Tetragonal ScV4Ru5 from first principles

The starting structure is a calculated one from the Alexandria database (agm006112905).

We optimised the atoms and lattice with plane-wave r2SCAN in our DFT code, keeping the symmetry. We then ran the hybrid HSE06 (our DFT code) on the result. For comparison we relaxed it with PBEsol (our DFT code) and the machine-learned potential MACE-MPA-0.

Computing times, on virtual CPUs of a shared AMD EPYC server
Method | k-points | One run
r2SCAN (our DFT code) | 10×10×2 | 42 s on 1 CPU
r2SCAN (VASP) | 10×10×2 | not given
PBEsol (our DFT code) | 10×10×2 | 31 s on 1 CPU
r2SCAN (our DFT code, second run) | 10×10×2 | 36 s on 1 CPU
HSE06 (our DFT code) | 10×10×2 | 58 s on 6 CPUs
HISS (our DFT code) | 10×10×2 | 1.7 min on 6 CPUs
MACE-MPA-0 | n/a | under 1 s on 1 CPU
One run is the wall time to compute the 10-atom cell from scratch, at fixed geometry with those k-points, plus any analysis of its bands, orbitals and charges, which differs between methods.

HSE06 tends to make a metal's bands too wide and its moments too large, so a GGA is often nearer to measurement. The density of states is a broadened average over interpolated bands, and can be 20% or more from the value at the Fermi level itself.

Formation energy (eV/atom): r2SCAN gives −0.384, PBEsol gives −0.314, MACE-MPA-0 gives −0.327
Volume per atom (Å³): r2SCAN gives 13.89, PBEsol gives 13.65, MACE-MPA-0 gives 14.20
Bulk modulus (GPa): PBEsol gives 240, MACE-MPA-0 gives 125
Density of states at E_F (states/eV per atom): r2SCAN gives 1.11, HSE06 gives 0.80, PBEsol gives 1.17
Shear modulus (GPa): PBEsol gives 95, MACE-MPA-0 gives 40
Debye temperature from elasticity (K): PBEsol gives 450, MACE-MPA-0 gives 294
Highest phonon at Γ (cm⁻¹): PBEsol gives 308, MACE-MPA-0 gives 295

It has no band gap in r2SCAN, and the states at the Fermi level are mainly V d and Ru d. It has none in HSE06 or HISS either.

At 0 K, PBEsol finds no imaginary vibration at the zone centre.

data_ScV4Ru5
_symmetry_space_group_name_H-M 'P4/mmm'
_symmetry_Int_Tables_number 123
_cell_length_a 3.014
_cell_length_b 3.014
_cell_length_c 15.298
_cell_angle_alpha 90
_cell_angle_beta 90
_cell_angle_gamma 90
loop_
_atom_site_label
_atom_site_fract_x
_atom_site_fract_y
_atom_site_fract_z
Sc1 0 0 0
V1 0 0 0.2059
V2 0 0 0.4022
Ru1 0.5 0.5 0.5
Ru2 0.5 0.5 0.115
Ru3 0.5 0.5 0.3094